Hexagonal PbHgSSe from first principles

PbHgSSe was modelled from PbCdSSe (P63mc; itself made from InSe by substitution) by replacing Cd by Hg.

Structure relaxed by rev-vdW-DF2 in the program VASP. Also run on that structure: the hybrid HSE06@PBE (GPAW) and r2SCAN (VASP).

Computing times, on virtual CPUs of a shared server
Method | k-points | One run
rev-vdW-DF2 (VASP) | 8×8×2 | not given
r2SCAN (VASP) | 8×8×2 | not given
HSE06@PBE (GPAW) | 4×4×1 | 90 s on 2 CPUs
One run is the wall time to compute the 8-atom cell from scratch, at fixed geometry with those k-points, plus any analysis of its bands, orbitals and charges, which differs between methods.

The HSE06@PBE k-mesh misses a band edge, which was reached by a step of 0.11 eV along the rev-vdW-DF2 bands. Spin-orbit coupling is left out of the properties listed below, though the crystal holds Hg and Pb. The formation energy's elemental references include the S8 molecule. In rev-vdW-DF2, the valence edge lies off the points of symmetry and was only roughly located, which at times puts the hole mass 10% or more off.

The crystal is hexagonal (P63mc). Its primitive cell in JSON:
{"lattice_angstrom": [[0.0, 2.075, -3.5941], [0.0, 2.075, 3.5941], [15.5178, 0.0, 0.0]], "species": ["S", "S", "Se", "Se", "Hg", "Hg", "Pb", "Pb"], "fractional": [[0.6667, 0.3333, 0.3371], [0.3333, 0.6667, 0.8371], [0.3333, 0.6667, 0.5774], [0.6667, 0.3333, 0.0774], [0.3333, 0.6667, 0.4052], [0.6667, 0.3333, 0.9052], [0.6667, 0.3333, 0.6804], [0.3333, 0.6667, 0.1804]]}

Property | Method and value
Band gap (eV) | rev-vdW-DF2 gives 0.56, HSE06@PBE gives 1.26, r2SCAN gives 0.87
Formation energy (eV/atom) | rev-vdW-DF2 gives −0.269
Volume per atom (Å³) | rev-vdW-DF2 gives 28.93
Harmonic-mean electron mass (m_e) | r2SCAN gives 0.252
Harmonic-mean hole mass (m_e) | rev-vdW-DF2 gives 1.52, r2SCAN gives 1.43

In rev-vdW-DF2 the gap is indirect; the valence edge is mainly Se p and S p.